Computed properties of FePdCu2 (I-4m2)

This crystal was derived from FePtCu2 (I-4m2) by replacing Pt by Pd.

How was it computed?
We optimised the atoms and lattice with plane-wave PBEsol in VASP, keeping the symmetry. We then ran the hybrid HSE06 (our DFT code) on the result.

Computing times, on virtual CPUs of a shared AMD EPYC server
Method | k-points | One run
PBEsol (VASP) | 14×14×14 | not given
r2SCAN (our DFT code) | 14×14×14 | 93 s on 1 CPU
TASK (VASP) | 14×14×14 | not given
HSE06 (our DFT code) | 11×11×11 | 58 s on 12 CPUs
HSEsol (our DFT code) | 11×11×11 | 72 s on 12 CPUs
PBEsol+DMFT (w2dynamics) | 18×18×18 | not given
One run is the wall time to compute the 4-atom cell from scratch, at fixed geometry with those k-points, plus any analysis of its bands, orbitals and charges, which differs between methods. DMFT's k-points and times are for primitive cells, which can have fewer atoms, and one run covers its bands and all the iterations of its loop.

The anisotropy is the energy with the spins across an axis, as a mean over such directions, less that with them along it. Here that axis is the crystal's main axis of symmetry. It is the spin-orbit part alone, with no dipolar or shape energy, for a perfectly ordered crystal at 0 K, from the magnetic force theorem on a finer k-mesh than the one listed (in the first method, 24×24×24). In tests on 17 metals, PBEsol gave the measured sign for 16, but came within a factor of two for only 10. HSE06 tends to make a metal's bands too wide and its moments too large, so a GGA is often nearer to measurement. Bulk FePdCu2 was computed with parallel spins. At its relaxed geometry under PBEsol, the lower of two antiparallel starts ends about 90 meV per magnetic atom higher, and no other order was tried.

What does the calculation predict?
Property | PBEsol | HSE06
Formation energy (eV/atom) | 0.031 | n/a
Spin moment per atom (μB) | 0.82 | 0.87
Volume per atom (Å³) | 12.31 | n/a
Magnetocrystalline anisotropy (positive for an easy axis), in meV/atom | −0.014 | n/a

It has no band gap in PBEsol, and the states at the Fermi level are mainly Fe d. It has none in HSE06 or HSEsol either. r2SCAN in our DFT code disagrees on the magnetocrystalline anisotropy (positive for an easy axis), giving −0.090 meV/atom. Dynamical mean-field theory (PBEsol+DMFT in w2dynamics; U = 6.6 eV and J = 0.82 eV on Fe d; U = 5.1 eV and J = 0.7 eV on Pd d) describes the paramagnet at 600 K. Such results depend on U and J. The paramagnet is a metal whose carriers scatter strongly off the large moments of Fe, so no mass enhancement is given. It has unscreened d moments of up to 2.6 μB.

What is known of its stability?
At 0 K, PBEsol in our DFT code finds no imaginary vibration at the zone centre. In PBEsol it is unstable against its elements.

Where are the atoms?
data_FePdCu2
_symmetry_space_group_name_H-M 'I-4m2'
_symmetry_Int_Tables_number 119
_cell_length_a 3.655
_cell_length_b 3.655
_cell_length_c 7.373
_cell_angle_alpha 90
_cell_angle_beta 90
_cell_angle_gamma 90
loop_
_atom_site_label
_atom_site_fract_x
_atom_site_fract_y
_atom_site_fract_z
Fe1 0 0 0
Cu1 0 0 0.5
Cu2 0 0.5 0.25
Pd1 0.5 0 0.25